Relaxed structures: Zr2S3Te

One point defect at a time was put into Zr2S3Te: S vacancy (site 1 of 3); Zr vacancy (3-fold site); Te vacancy. The perfect cell has 24 atoms. Its lattice was held, and the atoms relaxed.

A neutral S vacancy (site 1 of 3) in Zr2S3Te (P3m1), 24-atom cell, relaxed in PBE+D3(BJ) (VASP):
{"group": "P3m1", "cell": {"a": 7.367, "c": 12.105}, "sites": [["S", "1b", "1/3", "2/3", 0.763], ["S", "1c", "2/3", "1/3", 0.0016], ["S", "3d", 0.166, 0.3321, 0.0023], ["S", "3d", 0.3337, 0.1669, 0.7629], ["S", "3d", 0.5009, 0.0019, 0.2379], ["Te", "1c", "2/3", "1/3", 0.5121], ["Te", "3d", 0.1647, 0.3293, 0.5127], ["Zr", "1a", 0, 0, 0.8825], ["Zr", "1b", "1/3", "2/3", 0.3535], ["Zr", "3d", 0.3386, 0.1693, 0.351], ["Zr", "3d", 0.5001, 0.0003, 0.8829]]}

A neutral Zr vacancy (3-fold site) in Zr2S3Te (P3m1), 24-atom cell, relaxed in PBE+D3(BJ) (VASP) (doubtful: the cell, or its vacuum, may be too small for this result):
{"group": "P3m1", "cell": {"a": 7.367, "c": 12.105}, "sites": [["S", "1a", 0, 0, 0.7639], ["S", "1b", "1/3", "2/3", 0.0033], ["S", "1c", "2/3", "1/3", 0.2297], ["S", "3d", 0.1583, 0.3166, 0.2443], ["S", "3d", 0.3303, 0.1652, 0.0039], ["S", "3d", 0.501, 0.0019, 0.7673], ["Te", "1b", "1/3", "2/3", 0.5084], ["Te", "3d", 0.3899, 0.1949, 0.518], ["Zr", "1c", "2/3", "1/3", 0.8893], ["Zr", "3d", 0.0092, 0.5046, 0.333], ["Zr", "3d", 0.167, 0.334, 0.8853]]}

A neutral Te vacancy in Zr2S3Te (P3m1), 24-atom cell, relaxed in PBE+D3(BJ) (VASP):
{"group": "P3m1", "cell": {"a": 7.367, "c": 12.105}, "sites": [["S", "1a", 0, 0, 0.0017], ["S", "1b", "1/3", "2/3", 0.2398], ["S", "1c", "2/3", "1/3", 0.7624], ["S", "3d", 0.0005, 0.5002, 0.0012], ["S", "3d", 0.1664, 0.3328, 0.7623], ["S", "3d", 0.3318, 0.1659, 0.2401], ["Te", "3d", 0.0026, 0.5013, 0.5145], ["Zr", "1b", "1/3", "2/3", 0.8817], ["Zr", "1c", "2/3", "1/3", 0.3523], ["Zr", "3d", 0.169, 0.338, 0.3491], ["Zr", "3d", 0.3331, 0.1666, 0.8822]]}
